Relaxed structures: LaCuO2

Films of LaCuO2 with (11-20) faces were cut to different thicknesses. Each has the bulk's composition, and bare surfaces. The in-plane lattice was held at the bulk's, and all atoms relaxed.

The (11-20) surface of LaCuO2 (R-3m), 3.9 Å film, relaxed in PBE (VASP):
8
Lattice="6.1148 0 0 -2.4365 6.2257 0 0 0 14.9299" pbc="T T F"
O 3.3 2.285 6.577
Cu -1.218 3.113 6.57
O 0.378 3.94 6.577
La 3.057 0 6.855
La 1.839 3.113 8.075
Cu 0 0 8.36
O 1.597 0.827 8.353
O 2.081 5.398 8.353

The (11-20) surface of LaCuO2 (R-3m), 5.8 Å film, relaxed in PBE (VASP):
12
Lattice="6.1148 0 0 -2.4365 6.2257 0 0 0 16.8599" pbc="T T F"
La 3.057 0 6.61
O 3.309 2.237 6.685
Cu -1.218 3.113 6.714
O 0.369 3.989 6.685
Cu 0 0 8.43
O 1.704 0.59 8.43
La 1.839 3.113 8.43
O 1.974 5.635 8.43
Cu -1.218 3.113 10.146
O 3.309 2.237 10.175
O 0.369 3.989 10.175
La 3.057 0 10.25

The (11-20) surface of LaCuO2 (R-3m), 7.7 Å film, relaxed in PBE (VASP):
16
Lattice="6.1148 0 0 -2.4365 6.2257 0 0 0 18.7898" pbc="T T F"
La 3.057 0 6.701
O 3.304 2.265 6.651
Cu -1.218 3.113 6.667
O 0.375 3.96 6.651
La 1.839 3.113 8.28
O 1.698 0.642 8.435
O 1.98 5.584 8.435
Cu 0 0 8.463
Cu -1.218 3.113 10.327
O 3.198 2.471 10.355
O 0.48 3.755 10.355
La 3.057 0 10.51
Cu 0 0 12.123
O 1.593 0.847 12.139
La 1.839 3.113 12.089
O 2.085 5.378 12.139
